Relaxed structures: NaLiNb2O6

In NaLiNb2O6, every Nb atom was replaced by Ta or Bi. Each began in the structure of NaLiNb2O6, and the atoms and the lattice relaxed within its symmetry.

NaLiBi2O6 (R3), relaxed in PBE (Quantum ESPRESSO):
{"group": "R3", "cell": {"a": 5.61, "c": 16.075}, "sites": [["Bi", "3a", 0, 0, 0.1553], ["Bi", "3a", 0, 0, 0.8386], ["Li", "3a", 0, 0, 0.3914], ["Na", "3a", 0, 0, 0.6355], ["O", "9b", 0.0146, 0.652, 0.4226], ["O", "9b", 0.051, 0.3475, 0.9038]]}

NaLiBi2O6 (R3), held on the lattice of NaLiNb2O6, relaxed in PBE (Quantum ESPRESSO):
{"group": "R3", "cell": {"a": 5.324, "c": 15.115}, "sites": [["Bi", "3a", 0, 0, 0.1535], ["Bi", "3a", 0, 0, 0.8497], ["Li", "3a", 0, 0, 0.641], ["Na", "3a", 0, 0, 0.3594], ["O", "9b", 0.0038, 0.6905, 0.2461], ["O", "9b", 0.0266, 0.3919, 0.4193]]}
